Computed properties of Au4GeBi2S (I4/mmm)

Au4GeBi2S was modelled from In4GeSb2Te (I-42m) by replacing Te by S, then replacing Sb by Bi, then replacing In by Au.

r2SCAN: meta-GGA DFT, gave the structure
PBEsol: plane-wave DFT, relaxed for itself
SevenNet-l3i5: machine-learned potential, relaxed for itself
HISS: hybrid DFT, relaxed for itself

Computing times, on virtual CPUs of a shared AMD EPYC server
Method | k-points | One run
r2SCAN | 8×8×8 | 74 s on 1 CPU
PBEsol | 8×8×8 | 78 s on 1 CPU
r2SCAN+D3(BJ)-ATM | 8×8×8 | 39 s on 1 CPU
HISS | 8×8×8 | 64 s on 16 CPUs
HSE06 | 8×8×8 | 44 s on 16 CPUs
SevenNet-l3i5 | n/a | under 1 s on 1 CPU
One run is the wall time to compute the 8-atom cell from scratch, at fixed geometry with those k-points, plus any analysis of its bands, orbitals and charges, which differs between methods.

The cell's proportions changed by 148% as it relaxed. A machine-learned potential finds that this structure, once disturbed, distorts and gains at least 74 meV per atom. The formation energy's elemental references include the S8 molecule. HISS tends to make a metal's bands too wide and its moments too large, so a GGA is often nearer to measurement. HISS is a doubly range-separated hybrid on PBE, with exact exchange only at middle range. The density of states is a broadened average over interpolated bands, and can be 20% or more from the value at the Fermi level itself.

Formation energy (eV/atom): r2SCAN gives 0.130, PBEsol gives 0.074, SevenNet-l3i5 gives 0.087
Volume per atom (Å³): r2SCAN gives 21.57, PBEsol gives 20.92, SevenNet-l3i5 gives 22.55, HISS gives 21.37
Bulk modulus (GPa): PBEsol gives 99
Density of states at E_F (states/eV per atom): r2SCAN gives 0.37, PBEsol gives 0.39, HISS gives 0.30
Highest phonon at Γ (cm⁻¹): r2SCAN gives 172, PBEsol gives 180, SevenNet-l3i5 gives 183

It has no band gap in r2SCAN. It has none in HISS or HSE06 either.

At 0 K, r2SCAN finds it unstable, with imaginary vibration at the zone centre (down to 205i cm⁻¹). In r2SCAN it is unstable against its elements.

The crystal is tetragonal (I4/mmm). Its primitive cell in fractional coordinates:
a, b, c = 6.123, 6.123, 6.123 Å; α, β, γ = 104.64°, 104.64°, 119.63°
Ge 0 0 0
Au 0.7515 0.2485 0
Au 0.7515 0.7515 0.5031
Au 0.2485 0.7515 0
Au 0.2485 0.2485 0.4969
Bi 0.25 0.75 0.5
Bi 0.75 0.25 0.5
S 0.5 0.5 0